Relaxed structures: LiRuO3

Films of LiRuO3 with (11-20) faces were cut to different thicknesses. Each has the bulk's composition, and bare surfaces. Indices refer to the conventional cell of the ordered crystal (R3c). The in-plane lattice was held at the bulk's, and all atoms relaxed.

The (11-20) surface of LiRuO3 (R3c), 5.0 Å film, relaxed in PBEsol (Quantum ESPRESSO):
20
Lattice="7.2379 -0.0015 0 -0.3491 5.2287 0 0 0 17.3581" pbc="T T F"
O 5.42 1.952 6.513
O 0.728 4.169 6.451
O 3.282 0.492 6.912
Li 3.427 2.621 6.984
Li 7.001 2.73 7.272
Ru 1.532 0.219 7.554
Ru 5.096 0.579 7.614
O 1.842 2.12 8.144
O 4.368 3.971 8.148
O 6.934 0.45 8.151
O 4.542 1.357 9.211
O 6.76 3.064 9.207
O 1.667 4.734 9.214
Ru 4.922 3.193 9.744
Ru 1.357 2.833 9.804
Li 7.176 0.116 10.086
Li 3.601 0.006 10.374
O 3.107 3.107 10.446
O 5.246 4.566 10.846
O 0.902 1.554 10.907

The (11-20) surface of LiRuO3 (R3c), 7.5 Å film, relaxed in PBEsol (Quantum ESPRESSO):
30
Lattice="7.2379 -0.0015 0 -0.3491 5.2287 0 0 0 19.8548" pbc="T T F"
O 0.617 4.767 6.099
O 5.73 1.773 6.506
O 3.353 0.517 6.976
Li 3.349 2.634 7.324
Li 6.996 2.996 7.341
Ru 1.514 0.353 7.505
Ru 5.147 0.499 7.58
O 1.599 2.209 7.979
O 6.93 0.227 8.212
O 4.382 3.906 8.315
O 1.627 4.681 9.044
O 4.59 1.271 9.178
O 6.702 2.96 9.329
Ru 1.296 2.971 9.907
Ru 4.915 2.97 9.948
Li 3.281 5.033 9.871
Li 6.9 5.032 9.984
O 3.083 2.961 10.526
O 0.971 1.272 10.677
O 5.246 4.68 10.811
O 0.763 3.907 11.54
O 3.311 0.228 11.643
O 5.218 2.208 11.875
Ru 1.528 0.5 12.275
Ru 5.133 0.352 12.35
Li 6.968 2.633 12.531
Li 3.377 2.996 12.513
O 6.972 0.517 12.878
O 2.111 1.774 13.349
O 4.236 4.767 13.756

The (11-20) surface of LiRuO3 (R3c), 10.0 Å film, relaxed in PBEsol (Quantum ESPRESSO):
40
Lattice="7.2379 -0.0015 0 -0.3491 5.2287 0 0 0 22.3514" pbc="T T F"
O 0.555 4.646 6.248
O 5.758 1.456 6.281
O 3.31 0.526 6.968
Li 6.981 2.895 7.27
Li 3.323 2.591 7.401
Ru 1.51 0.369 7.547
Ru 5.152 0.465 7.571
O 1.582 2.234 7.999
O 4.543 3.885 8.079
O 6.931 0.398 8.297
O 4.529 1.378 9.037
O 1.683 4.732 9.076
O 6.73 3.067 9.245
Ru 1.269 3.003 9.924
Ru 4.963 3.057 9.929
Li 6.882 5.169 10.045
Li 3.591 0.025 10.104
O 3.11 3.058 10.404
O 0.955 1.338 10.814
O 5.207 4.769 10.774
O 0.781 3.953 11.538
O 5.381 2.154 11.578
O 3.285 0.443 11.948
Li 3.416 2.639 12.247
Li 7.057 2.555 12.306
Ru 1.443 0.389 12.428
Ru 5.137 0.443 12.423
O 6.904 0.453 13.107
O 1.857 2.118 13.276
O 4.354 3.992 13.314
O 6.757 3.013 14.054
O 4.717 1.27 14.273
O 1.407 4.849 14.353
Ru 1.335 2.983 14.804
Ru 4.978 3.079 14.78
Li 3.148 5.206 14.95
Li 7.155 0.281 15.081
O 3.136 3.14 15.384
O 0.729 2.032 16.104
O 5.584 4.07 16.07
